Relaxed structures from a DFT study of interstitial Si in Y3Al5O12 (Ia-3d)

They can include metastable forms and reference structures, such as a clean host or a free molecule. Learned potentials proposed many of the starting structures, and made any amorphous part.

A periodic cell (Al40O96SiY24, charge +1, atomic moments summing to 0.5 μB), relaxed in r2SCAN:
161
Lattice="0 0 -12.0104 0 12.0104 0 12.0104 0 0" pbc="T T T"
Al 12.006 0.007 -11.996
Al 8.998 1.488 -11.983
Al 11.994 6.005 -12.008
Al 9.005 7.512 -12.005
Y 9.009 10.508 -12.001
O 5.366 1.801 -11.678
O 6.597 4.24 -11.659
O 0.588 7.788 -11.638
O 11.405 10.229 -11.633
O 7.777 0.351 -11.41
O 4.218 5.649 -11.41
O 10.213 6.375 -11.383
O 1.787 11.652 -11.387
O 9.586 2.639 -10.78
O 2.39 3.388 -10.801
O 8.392 8.628 -10.775
O 3.588 9.382 -10.812
Al 5.964 3.023 -10.559
Y 11.973 2.997 -10.495
Y 5.99 9.017 -10.541
Al 11.994 9.006 -10.508
O 5.612 11.405 -10.251
O 11.627 0.619 -10.211
O 0.352 5.399 -10.207
O 6.355 6.625 -10.216
O 3.373 1.244 -9.599
O 8.612 4.8 -9.602
O 2.636 7.214 -9.615
O 9.377 10.799 -9.612
O 7.146 2.322 -9.475
O 4.774 3.644 -9.393
O 10.788 8.403 -9.368
O 1.203 9.608 -9.385
Al 4.467 11.983 -9.055
Y 1.48 0.012 -9.013
Al 10.501 0.006 -9
Al 2.958 3.03 -9.034
Al 8.933 2.988 -9.034
Al 1.494 6.012 -9.014
Y 4.498 6.021 -9.032
Y 10.514 5.986 -8.999
Al 7.534 6.076 -9.047
Al 2.978 9.019 -9.028
Al 9.007 9.019 -9
Y 7.503 11.99 -9.044
O 4.757 8.44 -8.67
O 7.196 9.656 -8.668
O 1.199 2.428 -8.645
O 10.741 3.607 -8.597
O 9.355 1.218 -8.406
O 2.631 4.803 -8.403
O 8.671 7.233 -8.36
O 3.339 10.798 -8.424
O 5.599 0.54 -7.816
O 0.377 6.61 -7.782
O 11.636 11.396 -7.798
O 6.513 5.486 -7.715
Y 5.838 2.722 -7.623
Al 5.912 9.175 -7.562
Al 11.996 3.014 -7.496
Y 12.007 9.026 -7.515
O 8.088 3.246 -7.353
O 3.576 2.648 -7.211
O 2.374 8.656 -7.229
O 9.608 9.406 -7.214
O 1.782 0.382 -6.617
O 4.147 6.379 -6.634
O 7.777 11.65 -6.619
O 10.346 5.555 -6.513
O 11.438 1.765 -6.402
O 0.664 4.199 -6.356
Al 7.528 4.631 -6.374
O 6.431 8.011 -6.416
O 5.316 10.323 -6.375
Y 9.004 1.545 -6.051
Al 11.997 -0.001 -6.019
Al 2.991 1.499 -5.995
Y 2.932 4.508 -6.021
Al 0.081 6.029 -5.997
Al 2.955 7.548 -5.998
Y 9.06 7.578 -5.957
Y 2.978 10.534 -5.996
Al 9 10.544 -6.005
Al 5.995 12.003 -5.98
Al 5.802 6.399 -5.949
O 5.778 4.199 -5.736
O 6.593 1.719 -5.631
O 11.412 7.796 -5.624
O 0.588 10.233 -5.639
O 4.205 0.4 -5.373
O 7.483 6.134 -5.394
O 1.791 6.388 -5.381
O 10.211 11.678 -5.408
Si 9.57 4.701 -5.254
O 2.442 2.644 -4.778
O 3.566 8.67 -4.795
O 8.407 9.406 -4.786
O 9.948 3.175 -4.725
Y 0.148 2.882 -4.458
Al 6.078 2.946 -4.497
Al 12.002 9.029 -4.494
Y 6.001 9.106 -4.493
O 0.388 0.59 -4.216
O 11.671 5.356 -4.215
O 5.465 6.744 -4.184
O 6.373 11.409 -4.201
O 8.64 1.227 -3.592
O 3.385 4.798 -3.641
O 2.624 10.803 -3.599
O 9.388 7.295 -3.53
O 4.818 2.441 -3.385
O 7.301 3.59 -3.396
O 1.195 8.404 -3.368
O 10.792 9.647 -3.365
Y 7.513 6.035 -3.058
Al 1.505 -0.001 -2.978
Y 4.492 0.004 -2.99
Al 7.507 0.013 -2.989
Y 10.509 -0.001 -2.995
Al 3.038 3.027 -2.986
Y 1.478 6.001 -2.963
Al 4.459 6.03 -2.961
Al 10.47 5.985 -3.025
Al 2.978 9.017 -2.998
Al 9 9.039 -2.974
Al 9.059 2.948 -2.897
O 10.837 2.349 -2.553
O 1.249 3.608 -2.596
O 7.207 8.426 -2.646
O 4.763 9.624 -2.629
O 2.64 1.234 -2.401
O 3.318 7.224 -2.356
O 8.636 10.813 -2.382
O 9.392 4.756 -2.31
O 6.362 0.621 -1.792
O 5.651 5.407 -1.819
O 11.616 6.591 -1.795
O 0.366 11.424 -1.77
Al 0.026 3.013 -1.461
Y 6.02 3.018 -1.512
Al 5.989 9.011 -1.513
Y 11.993 9.009 -1.495
O 8.387 2.611 -1.183
O 3.626 3.399 -1.217
O 9.613 8.661 -1.19
O 2.368 9.39 -1.216
O 10.219 0.368 -0.577
O 1.775 5.638 -0.596
O 7.787 6.391 -0.603
O 4.2 11.648 -0.616
O 5.39 7.793 -0.384
O 6.596 10.226 -0.384
O 0.62 1.794 -0.334
O 11.406 4.22 -0.341
Al 5.99 0.004 -0.017
Y 2.991 1.512 -0.006
Al 2.999 4.517 0
Y 8.996 4.514 0
Al 6.004 6.021 -0.026
Y 2.982 7.52 -0.003
Al 2.984 10.518 -0.008

A periodic cell (Al40O96SiY24, charge +3, atomic moments summing to 0.7 μB), relaxed in r2SCAN:
161
Lattice="0 0 -12.0104 0 12.0104 0 12.0104 0 0" pbc="T T T"
Al 3.023 4.515 -11.996
Al 0.015 6.023 -11.999
Al 9.007 7.521 -11.985
O 5.408 1.822 -11.655
O 0.627 7.808 -11.644
O 11.39 10.233 -11.636
O 7.784 0.382 -11.404
O 6.657 4.352 -11.409
O 4.277 5.662 -11.387
O 10.226 6.387 -11.396
O 1.777 11.644 -11.404
O 9.606 2.648 -10.803
O 2.394 3.384 -10.791
O 8.418 8.662 -10.766
O 3.607 9.383 -10.794
Y 5.941 9.13 -10.577
Al 5.931 2.962 -10.452
Y 12.009 3.001 -10.512
Al 0.027 9.029 -10.521
O 11.626 0.597 -10.217
O 0.331 5.395 -10.222
O 5.661 11.395 -10.193
O 6.572 6.638 -10.067
O 8.637 4.769 -9.654
O 3.357 1.198 -9.614
Si 7.053 5.084 -9.601
O 2.589 7.202 -9.62
O 9.321 10.806 -9.559
O 7.206 2.334 -9.381
O 10.843 8.429 -9.383
O 1.231 9.627 -9.375
O 4.694 3.556 -9.336
Al 4.488 0.003 -9.003
Y 7.516 0.077 -9.014
Al 9.052 2.943 -8.993
Al 2.94 2.969 -8.99
Al 1.434 6.003 -9.005
Y 4.338 5.958 -9.006
Y 10.476 6.006 -8.985
Al 2.962 9.001 -9.018
Al 9.14 9.039 -9.009
Y 1.491 11.997 -9.01
Al 10.514 12 -8.991
O 4.761 8.323 -8.675
O 1.187 2.385 -8.638
O 10.773 3.615 -8.633
O 7.134 9.242 -8.611
O 9.388 1.214 -8.391
O 2.573 4.79 -8.393
O 3.422 10.755 -8.389
Al 7.094 7.305 -8.305
O 8.8 7.295 -8.289
O 6.526 5.587 -7.939
O 5.622 0.607 -7.783
O 0.337 6.619 -7.784
O 11.645 11.397 -7.785
Y 5.953 2.901 -7.492
Al 11.991 2.999 -7.499
Y 0.025 9.013 -7.496
Al 5.745 9.164 -7.491
O 8.359 3.383 -7.253
O 3.578 2.623 -7.204
O 2.42 8.631 -7.217
O 9.65 9.417 -7.196
O 1.774 0.367 -6.61
O 10.243 5.615 -6.59
O 4.236 6.342 -6.628
O 6.522 7.78 -6.595
O 7.754 11.617 -6.641
O 11.381 1.79 -6.366
O 0.615 4.207 -6.376
O 5.33 10.282 -6.295
Al 5.99 0.027 -5.963
Al 11.993 0.007 -5.999
Al 2.973 1.498 -5.983
Y 9.006 1.509 -5.985
Y 2.968 4.483 -5.99
Al 8.979 4.519 -6.035
Al 0.018 5.982 -6.001
Al 3.011 7.493 -6
Y 2.947 10.524 -5.95
Al 8.987 10.52 -5.995
Al 5.978 5.989 -5.937
Y 9.19 7.53 -5.914
O 5.456 4.221 -5.696
O 6.606 1.783 -5.624
O 11.44 7.787 -5.616
O 0.604 10.228 -5.626
O 4.202 0.392 -5.371
O 7.784 5.71 -5.449
O 1.8 6.363 -5.405
O 10.196 11.655 -5.386
O 2.388 2.639 -4.772
O 9.574 3.39 -4.807
O 3.628 8.622 -4.788
O 8.368 9.359 -4.798
Al 6.017 3.018 -4.507
Y 12.006 3.006 -4.499
Al 0.019 9.017 -4.486
Y 6.01 9.029 -4.475
O 0.367 0.61 -4.214
O 11.661 5.399 -4.211
O 5.648 6.634 -4.228
O 6.379 11.409 -4.206
O 8.629 1.232 -3.601
O 3.398 4.795 -3.625
O 9.402 7.225 -3.593
O 2.634 10.796 -3.597
O 4.806 2.421 -3.368
O 7.218 3.645 -3.381
O 1.231 8.402 -3.362
O 10.79 9.61 -3.377
Al 1.498 0.008 -2.993
Y 4.497 0.011 -2.999
Al 7.508 0.013 -2.994
Y 10.51 0.011 -2.999
Al 3.003 3.012 -2.996
Al 9.003 3.01 -3.022
Y 1.514 6.004 -2.996
Al 4.508 6.014 -3.012
Y 7.543 6.015 -3.022
Al 10.542 6.01 -2.995
Al 3.008 9.008 -2.997
Al 9.012 9.02 -2.985
O 10.787 2.421 -2.631
O 1.23 3.619 -2.625
O 7.224 8.39 -2.635
O 4.807 9.617 -2.642
O 2.641 1.223 -2.388
O 9.39 4.801 -2.406
O 3.398 7.224 -2.377
O 8.632 10.799 -2.397
O 6.37 0.635 -1.79
O 5.653 5.396 -1.797
O 11.66 6.613 -1.774
O 0.364 11.409 -1.783
Al 0.014 3.003 -1.507
Y 5.996 2.998 -1.528
Al 6.025 9.026 -1.516
Y 12.006 9.018 -1.501
O 8.364 2.665 -1.21
O 3.636 3.393 -1.207
O 9.601 8.643 -1.206
O 2.412 9.385 -1.214
O 10.211 0.386 -0.61
O 1.812 5.648 -0.581
O 7.791 6.372 -0.588
O 4.229 11.656 -0.577
O 0.603 1.792 -0.365
O 11.419 4.229 -0.381
O 6.609 10.252 -0.389
O 5.442 7.816 -0.343
Y 9.135 4.511 -0.101
Al 5.992 6.066 -0.122
Al 6.015 0.031 -0.021
Al 12 0.006 0.001
Y 2.971 1.509 -0.01
Al 8.993 1.516 -0.009
Y 2.973 7.525 -0.016
Al 2.995 10.526 -0.002
Y 9.019 10.522 -0.009

A periodic cell (Al20O48SiY12, charge +4), relaxed in r2SCAN:
81
Lattice="6.0052 6.0052 -6.0052 6.0052 6.0052 6.0052 6.0052 -6.0052 -6.0052" pbc="T T T"
O 11.679 0.579 -10.2
Al 9.061 -2.814 -8.961
Al 10.477 0.042 -9.006
O 13.198 2.419 -8.616
O 9.339 1.263 -8.395
Al 11.981 3.043 -7.504
O 8.433 3.734 -7.334
O 7.756 -0.341 -6.652
O 6.537 -4.234 -6.353
O 11.309 1.84 -6.403
O 12.639 4.214 -6.332
Al 8.94 -1.478 -6.007
Al 6.009 -0.01 -5.994
Al 11.881 0.017 -6.016
Y 8.963 1.485 -5.984
Y 14.964 4.565 -6.031
O 7.83 5.634 -5.96
Al 9.23 4.543 -5.889
O 6.58 1.818 -5.645
O 10.139 -0.344 -5.4
O 13.777 6.407 -5.348
O 8.348 -2.602 -4.786
O 9.592 3.353 -4.754
Y 6.014 -2.983 -4.521
Al 5.976 3.033 -4.487
Y 11.89 3.065 -4.486
O 12.216 0.715 -4.286
O 6.402 -0.58 -4.213
O 11.584 5.414 -4.208
O 8.633 1.245 -3.628
O 15.344 4.842 -3.642
O 9.282 7.19 -3.64
O 7.199 3.682 -3.39
O 4.744 2.415 -3.321
O 13.207 8.463 -3.3
Al 8.949 -2.95 -3.02
Y 4.659 -0.002 -2.963
Al 7.543 0.027 -3.003
Y 10.499 0.025 -3.026
Al 8.962 2.997 -2.979
Al 10.453 6.016 -3.003
Y 13.444 6.049 -2.991
Y 7.447 6.07 -2.837
O 4.754 -2.347 -2.663
O 13.246 3.552 -2.656
O 10.752 2.436 -2.605
O 8.637 -1.193 -2.379
O 9.315 4.818 -2.377
O 2.448 0.894 -2.2
Si 1.851 -0.688 -1.789
O 6.422 0.629 -1.775
O 5.566 5.431 -1.758
O 11.538 6.627 -1.756
Y 6.019 3.034 -1.469
Al 12.005 2.994 -1.499
Y 11.818 8.921 -1.497
O 8.353 2.635 -1.225
O 3.561 3.37 -1.2
O 9.555 8.676 -1.206
O 4.314 -0.328 -0.603
O 10.154 0.381 -0.594
O 7.778 6.392 -0.475
O 11.411 4.238 -0.378
Y 9.05 4.469 -0.115
Al 9.095 7.485 -0.069
Al 11.86 0.044 0.041
Al 6.049 0.054 0.028
Al 8.954 1.527 0.004
Y 3.065 1.589 0.092
O 5.415 1.827 0.391
O 6.596 4.275 0.387
O 11.342 10.237 0.381
O 10.177 6.332 0.7
O 9.564 2.691 1.201
O 8.408 8.292 1.406
Al 6.004 3.061 1.526
Al 7.871 6.674 2.078
O 4.723 3.586 2.619
O 8.434 4.958 2.552
Al 9.018 2.956 2.938
O 6.247 5.292 4.211

A periodic cell (Al40O96SiY24, charge +4), relaxed in r2SCAN:
161
Lattice="0 0 -12.0104 0 12.0104 0 12.0104 0 0" pbc="T T T"
Y 3.141 1.488 -11.972
Y 8.987 4.532 -11.998
Y 3.028 7.509 -11.997
Al 8.96 7.507 -12.008
Al 8.928 1.575 -11.906
Al 3.131 4.46 -11.915
Al 11.904 6.05 -11.882
O 11.397 10.086 -11.706
Al 0.063 11.679 -11.662
O 5.424 1.78 -11.642
O 6.616 4.21 -11.649
O 0.642 7.712 -11.641
O 1.807 11.661 -11.453
O 7.831 0.333 -11.424
O 4.225 5.677 -11.389
O 10.181 6.428 -11.362
O 2.386 3.336 -10.786
O 8.379 8.662 -10.814
O 3.603 9.36 -10.83
O 9.628 2.666 -10.747
Al 6.022 3.006 -10.502
Al 0.02 8.905 -10.495
Y 5.996 8.996 -10.504
Y 11.96 3.058 -10.389
O 11.69 0.572 -10.188
O 0.347 5.402 -10.175
O 6.382 6.612 -10.229
O 5.655 11.402 -10.241
O 9.416 10.791 -9.651
O 3.392 1.207 -9.622
O 8.638 4.789 -9.6
O 2.619 7.223 -9.626
O 7.235 2.384 -9.383
O 4.786 3.613 -9.404
O 10.794 8.375 -9.385
O 1.211 9.629 -9.429
Al 3.016 3.002 -8.997
Al 8.991 3.021 -8.976
Al 1.504 6.012 -8.978
Y 4.514 6.026 -8.982
Al 7.5 6.002 -9.003
Al 3.003 9.005 -9.017
Al 9.004 8.995 -9.013
Al 4.53 12 -9.016
Y 7.505 11.991 -8.989
Al 10.511 11.993 -8.966
Y 1.561 0.026 -8.913
Y 10.481 6.011 -8.94
O 1.211 2.397 -8.622
O 10.793 3.611 -8.59
O 4.789 8.406 -8.646
O 7.226 9.617 -8.644
O 9.386 1.21 -8.401
O 2.639 4.788 -8.405
O 8.628 7.223 -8.408
O 3.385 10.789 -8.42
O 5.637 0.6 -7.793
O 6.375 5.398 -7.787
O 0.364 6.619 -7.781
O 11.678 11.394 -7.803
Al 0.012 3.004 -7.47
Y 6 3.005 -7.511
Y 0.003 9 -7.516
Al 6.011 9.002 -7.508
O 9.613 9.357 -7.255
O 3.625 2.629 -7.234
O 8.404 3.372 -7.199
O 2.394 8.649 -7.239
O 1.821 0.37 -6.625
O 10.214 5.624 -6.6
O 4.229 6.385 -6.613
O 7.773 11.635 -6.632
O 11.411 1.78 -6.37
O 0.615 4.219 -6.355
O 6.627 7.796 -6.366
O 5.396 10.212 -6.371
Al 0.042 0.008 -6.074
Y 8.972 1.506 -6.058
Al 8.96 10.474 -6.083
Al 3.038 1.503 -6.012
Y 3.03 4.502 -6.033
Al 9.013 4.491 -5.969
Al 6.013 6.003 -5.999
Al 11.996 6.006 -6.027
Al 3.015 7.519 -6.032
Y 9.001 7.493 -6.006
Y 3.031 10.497 -6.015
Al 6.002 12.002 -6.005
O 6.613 1.778 -5.641
O 5.404 4.216 -5.64
O 11.396 7.792 -5.647
O 0.613 10.229 -5.645
O 10.219 11.606 -5.549
O 4.223 0.358 -5.381
O 7.799 5.625 -5.372
O 1.789 6.386 -5.439
O 2.411 2.623 -4.804
O 9.637 3.334 -4.755
O 3.578 8.638 -4.777
O 8.455 9.399 -4.774
Y 0.003 3.03 -4.514
Al 6.006 2.997 -4.519
Al 0.024 8.993 -4.544
Y 5.988 8.996 -4.506
O 0.352 0.583 -4.282
O 11.63 5.402 -4.246
O 5.64 6.626 -4.204
O 6.382 11.385 -4.203
O 8.652 1.162 -3.64
O 3.406 4.817 -3.639
O 9.391 7.201 -3.576
O 2.584 10.803 -3.567
O 4.804 2.402 -3.371
O 7.22 3.582 -3.372
O 1.204 8.381 -3.385
O 10.839 9.587 -3.36
Y 10.404 11.768 -3.423
Y 1.547 6.077 -3.208
Al 1.543 0.105 -3.102
Al 3.062 3.024 -3.064
Al 8.943 2.981 -3.02
Al 4.514 6.024 -2.984
Y 7.502 5.989 -3.013
Al 10.51 5.955 -3.009
Al 2.987 9.021 -2.991
Al 8.976 8.954 -2.992
Y 4.519 12.005 -3.016
Al 7.496 11.994 -2.979
O 1.26 3.713 -2.767
O 10.836 2.174 -2.601
O 7.215 8.41 -2.635
O 4.756 9.608 -2.618
O 2.64 1.268 -2.407
O 9.402 4.724 -2.404
O 8.673 10.8 -2.351
O 3.341 7.213 -2.349
O 6.376 0.607 -1.778
O 5.633 5.391 -1.776
O 11.686 6.526 -1.781
O 0.253 11.954 -1.76
Y 6.013 3.011 -1.509
Y 11.958 8.763 -1.539
Al 5.99 9.002 -1.507
Si 11.527 1.408 -1.402
O 8.434 2.607 -1.214
O 3.599 3.362 -1.198
Al 0.755 3.891 -1.155
O 9.611 8.608 -1.222
O 2.291 9.398 -1.217
O 1.714 5.326 -0.603
O 7.788 6.367 -0.626
O 4.23 11.626 -0.617
O 10.412 0.643 -0.454
O 0.647 2.166 -0.522
O 5.393 7.79 -0.373
O 6.624 10.216 -0.384
O 11.337 4.314 -0.278
Al 6.02 6.013 0.001
Al 3.02 10.49 -0.035
Y 8.935 10.458 0.001
Al 6.016 11.989 -0.009

A periodic cell (Al20O48SiY12, charge +4), relaxed in r2SCAN:
81
Lattice="6.0052 6.0052 -6.0052 6.0052 6.0052 6.0052 6.0052 -6.0052 -6.0052" pbc="T T T"
O 11.674 0.565 -10.21
Al 10.437 0.02 -9.15
Al 9.001 3.021 -8.954
O 13.225 2.384 -8.623
O 9.391 1.251 -8.471
Al 12.023 3.017 -7.464
O 8.384 3.335 -7.17
O 8.206 -0.479 -6.819
Al 9.965 -1.055 -6.729
Si 7.721 -2.047 -6.633
O 6.534 -4.324 -6.37
O 11.424 1.836 -6.299
O 12.646 4.209 -6.321
Al 9 4.484 -5.98
Y 14.987 4.496 -5.981
Al 6.005 5.933 -5.985
Al 12.012 5.957 -5.974
Y 8.957 1.563 -5.854
Al 12.101 0.158 -5.806
O 6.598 1.766 -5.602
O 7.8 5.613 -5.359
O 13.788 6.395 -5.373
O 10.346 -0.23 -5.292
O 8.088 -2.637 -5.127
O 14.366 2.608 -4.728
O 9.591 3.387 -4.736
Al 5.999 3.007 -4.463
Y 11.991 3.036 -4.474
Y 5.938 -3.098 -4.405
O 6.321 -0.568 -4.239
O 12.446 0.673 -4.093
O 11.646 5.369 -4.146
O 8.585 1.206 -3.582
O 15.285 4.754 -3.562
O 9.355 7.203 -3.547
O 13.203 8.443 -3.385
O 4.81 2.367 -3.316
O 7.208 3.63 -3.325
Y 13.496 6.181 -3.1
Al 7.487 -0.055 -3.021
Y 10.476 -0.063 -2.977
Al 3.043 2.885 -3.042
Al 8.973 3.009 -2.981
Y 7.496 5.974 -2.964
Y 4.49 -0.081 -2.926
Al 10.508 5.976 -2.916
Al 9.012 8.952 -2.85
O 10.704 2.348 -2.679
O 4.787 -2.397 -2.582
O 8.604 -1.281 -2.422
O 2.684 1.172 -2.314
O 13.281 3.486 -2.273
O 9.391 4.767 -2.272
O 6.388 0.532 -1.757
O 5.339 5.336 -1.746
O 11.687 6.572 -1.713
Y 6.149 2.777 -1.497
Al 11.802 2.756 -1.477
Y 12.008 9.026 -1.477
O 8.385 2.618 -1.187
O 3.432 3.353 -1.169
O 9.612 8.604 -1.134
O 4.242 -0.427 -0.558
O 10.204 0.341 -0.589
O 7.717 6.39 -0.597
O 11.964 4.21 -0.392
Al 9.014 1.485 0.012
Al 8.953 7.488 0.047
Y 3.07 1.4 0.115
Y 8.789 4.483 0.102
Al 11.832 6.124 0.105
O 6.507 4.233 0.347
O 5.377 1.754 0.39
O 11.378 10.201 0.419
O 10.117 6.278 0.611
O 9.662 2.671 1.168
Al 5.938 3.004 1.513
O 8.603 4.761 2.444
O 4.708 3.56 2.638
Al 7.519 5.987 3.114
O 6.346 5.332 4.251

A periodic cell (Al20O48SiY12), relaxed in r2SCAN:
81
Lattice="6.0052 6.0052 -6.0052 6.0052 6.0052 6.0052 6.0052 -6.0052 -6.0052" pbc="T T T"
O 11.542 0.614 -10.229
Al 10.465 0.011 -8.997
Al 9 2.994 -8.991
Al 14.984 2.982 -8.982
O 13.19 2.314 -8.684
O 9.323 1.205 -8.41
Al 12.014 2.919 -7.412
O 8.281 3.285 -7.238
O 7.786 -0.381 -6.606
O 6.579 -4.211 -6.368
O 11.347 1.634 -6.366
O 13.256 3.601 -6.377
Al 8.98 -1.515 -5.98
Y 9.044 1.481 -5.993
Al 8.64 4.411 -5.961
Al 17.979 6.003 -5.985
Y 15.127 4.441 -5.926
Si 11.23 4.835 -5.936
O 6.574 1.733 -5.613
O 10.223 -0.444 -5.369
O 7.642 5.67 -5.291
O 13.993 6.448 -5.344
O 8.376 -2.644 -4.771
O 9.305 3.36 -4.749
Y 5.989 -2.992 -4.468
Y 12.185 2.787 -4.512
Al 5.991 2.945 -4.481
O 6.356 -0.644 -4.229
O 12.396 0.518 -4.184
O 11.508 5.172 -4.153
O 8.7 1.178 -3.648
O 15.373 4.764 -3.566
O 9.39 7.189 -3.629
O 13.213 8.391 -3.411
O 4.769 2.386 -3.339
O 7.155 3.599 -3.322
Y 4.496 0.025 -3.05
Al 7.551 -0.015 -3.109
Y 10.517 -0.036 -2.986
Al 8.968 2.974 -2.983
Al 10.448 5.944 -2.962
Y 7.46 6.031 -2.992
Y 13.492 5.951 -2.989
Al 3.003 2.968 -2.948
O 10.792 2.386 -2.654
O 4.808 -2.408 -2.588
O 13.246 3.593 -2.601
O 8.632 -1.224 -2.427
O 2.625 1.192 -2.328
O 9.295 4.777 -2.343
O 6.485 0.86 -2.011
O 5.599 5.409 -1.789
O 11.638 6.559 -1.814
Al 11.99 3.005 -1.514
Y 5.91 3.178 -1.545
Y 11.978 8.931 -1.512
O 8.436 2.595 -1.177
O 3.584 3.36 -1.184
O 9.672 8.586 -1.225
O 3.809 -0.437 -0.597
O 10.276 0.343 -0.647
O 7.773 6.382 -0.594
O 11.39 4.214 -0.388
Al 6.522 0.599 -0.278
Y 2.894 1.51 0.021
Al 9.199 1.546 0.01
Y 8.991 4.514 0
Al 5.993 5.969 0.019
Al 11.997 5.974 -0.008
Al 8.989 7.506 -0.001
O 5.463 1.904 0.307
O 6.644 4.253 0.366
O 11.434 10.174 0.381
O 10.215 6.348 0.598
O 9.67 2.687 1.24
O 8.53 8.501 1.36
Al 6.016 3.075 1.508
O 8.659 4.782 2.43
O 4.78 3.598 2.637
Al 7.524 5.97 3.058
O 6.403 5.359 4.262

A periodic cell (Al20O48SiY12), relaxed in r2SCAN:
81
Lattice="6.0052 6.0052 -6.0052 6.0052 6.0052 6.0052 6.0052 -6.0052 -6.0052" pbc="T T T"
O 11.675 0.671 -10.308
Al 10.542 0.121 -9.05
O 13.221 2.399 -8.665
O 9.365 1.248 -8.402
Al 12.019 2.991 -7.498
O 8.372 3.398 -7.267
O 7.754 -0.396 -6.602
O 11.39 1.778 -6.391
O 12.688 4.16 -6.359
Al 11.963 -0.031 -6.091
Al 8.992 4.515 -6.051
Y 14.998 4.514 -6.053
Al 9.008 -1.508 -6.034
Y 8.986 1.506 -6.035
Al 12.054 5.933 -5.992
O 6.603 1.78 -5.662
O 10.172 -0.339 -5.434
O 7.792 5.698 -5.444
O 13.816 6.355 -5.414
O 8.391 -2.671 -4.838
O 14.51 2.705 -4.79
O 9.534 3.365 -4.83
Y 6.027 -2.992 -4.535
Al 6.043 2.983 -4.524
O 12.322 0.374 -4.35
Y 12.09 2.852 -4.441
O 11.631 5.475 -4.258
O 6.346 -0.635 -4.22
O 8.535 1.201 -3.663
O 15.421 4.89 -3.61
O 9.388 7.206 -3.59
O 4.875 2.342 -3.355
O 7.218 3.639 -3.393
O 13.199 8.402 -3.382
Y 10.461 -0.002 -3.075
Al 8.939 2.986 -3.088
Al 8.998 -3.008 -3.017
Y 4.484 -0.109 -2.956
Al 7.479 -0.032 -3.026
Al 3.367 3.23 -2.988
Y 7.53 6 -3.031
Al 10.527 5.975 -3.006
Y 13.462 6.034 -3.007
O 4.802 -2.411 -2.65
O 10.601 2.304 -2.715
O 12.673 3.984 -2.522
O 8.632 -1.226 -2.435
O 9.419 4.743 -2.403
Si 13.566 2.098 -2.21
O 2.59 0.647 -1.944
O 5.667 5.479 -1.867
O 6.381 0.548 -1.782
O 11.599 6.621 -1.763
Y 6.121 2.921 -1.5
Al 11.499 3.2 -1.535
Y 11.96 8.979 -1.525
O 8.424 2.631 -1.219
O 9.61 8.652 -1.242
O 3.942 3.473 -1.134
O 4.324 -0.471 -0.558
O 10.238 0.383 -0.612
O 12.597 1.956 -0.647
O 7.802 6.404 -0.641
O 11.193 4.266 -0.224
Al 9.006 1.491 -0.002
Al 11.967 6.02 0.019
Al 9.013 7.532 -0.006
Al 11.99 11.952 -0.045
Y 3.246 1.477 0.115
Y 8.924 4.541 0.053
O 6.602 4.177 0.294
O 5.471 1.747 0.361
O 11.4 10.207 0.395
O 10.194 6.421 0.663
O 9.601 2.592 1.223
Al 6.005 3.003 1.472
O 8.602 4.736 2.324
O 4.758 3.578 2.568
Al 8.987 2.987 2.984
Al 7.389 5.86 2.963
O 6.248 5.284 4.193

A periodic cell (Al20O48SiY12, charge +4), relaxed in HSE06:
81
Lattice="6.0052 6.0052 -6.0052 6.0052 6.0052 6.0052 6.0052 -6.0052 -6.0052" pbc="T T T"
Al 11.932 0.001 -11.851
O 11.645 0.633 -10.184
Al 10.512 -0.011 -8.98
Al 9.075 2.951 -9.005
Al 14.971 2.986 -8.99
O 13.212 2.377 -8.651
O 9.41 1.226 -8.391
Al 12.022 3.041 -7.534
O 8.405 3.389 -7.268
O 7.797 -0.366 -6.643
O 11.408 1.852 -6.371
O 12.635 4.244 -6.406
Al 11.94 0.134 -6.152
Al 8.973 4.537 -6.052
Al 9.016 -1.476 -6.01
Al 6.028 0.044 -5.983
Y 8.963 1.543 -6.017
Y 14.978 4.492 -6.015
O 6.634 1.807 -5.644
O 7.751 5.708 -5.487
O 10.255 -0.306 -5.392
O 13.804 6.391 -5.414
O 8.378 -2.645 -4.822
O 14.446 2.672 -4.773
O 9.573 3.405 -4.813
Y 11.925 3.151 -4.579
Y 6.025 -2.961 -4.48
Al 6.046 3.041 -4.539
O 6.347 -0.61 -4.23
O 11.702 5.403 -4.194
O 12.616 0.736 -4.133
O 8.579 1.222 -3.622
O 15.346 4.812 -3.572
O 9.402 7.209 -3.623
O 4.854 2.444 -3.396
O 7.225 3.672 -3.391
O 13.217 8.428 -3.357
Y 4.482 0.008 -3.004
Al 7.444 0.01 -3.016
Y 10.326 -0.03 -3.022
Al 3.124 3.042 -3.022
Al 8.955 3.009 -3.05
Y 7.549 6.008 -3.014
Al 10.537 6.012 -3.006
Y 13.544 6.11 -3.022
O 4.804 -2.373 -2.669
O 10.745 2.334 -2.688
O 13.158 3.203 -2.625
O 8.582 -1.206 -2.413
Al 13.116 1.261 -2.358
O 9.437 4.773 -2.401
O 2.804 1.269 -2.305
O 6.336 0.638 -1.808
O 5.665 5.373 -1.773
O 11.664 6.623 -1.794
Y 6.003 2.975 -1.576
Al 11.785 3.114 -1.518
Y 11.954 8.923 -1.477
O 8.361 2.677 -1.206
O 3.673 3.419 -1.205
O 9.572 8.629 -1.212
O 12.518 1.667 -0.672
O 4.249 -0.372 -0.566
O 10.241 0.341 -0.636
O 7.769 6.323 -0.558
O 11.398 4.256 -0.334
Y 9.154 4.514 -0.103
Al 6.037 0.004 -0.04
Y 3.137 1.522 0.049
Al 9.006 1.505 -0.024
Al 8.987 7.511 0.027
O 5.431 1.823 0.324
O 11.445 10.247 0.301
O 10.232 6.397 0.596
O 6.589 4.414 0.882
O 9.65 2.633 1.18
Al 5.897 2.878 1.586
Si 7.16 5.214 2.228
O 8.684 4.773 2.283
O 4.73 3.588 2.672
O 6.539 5.372 3.76
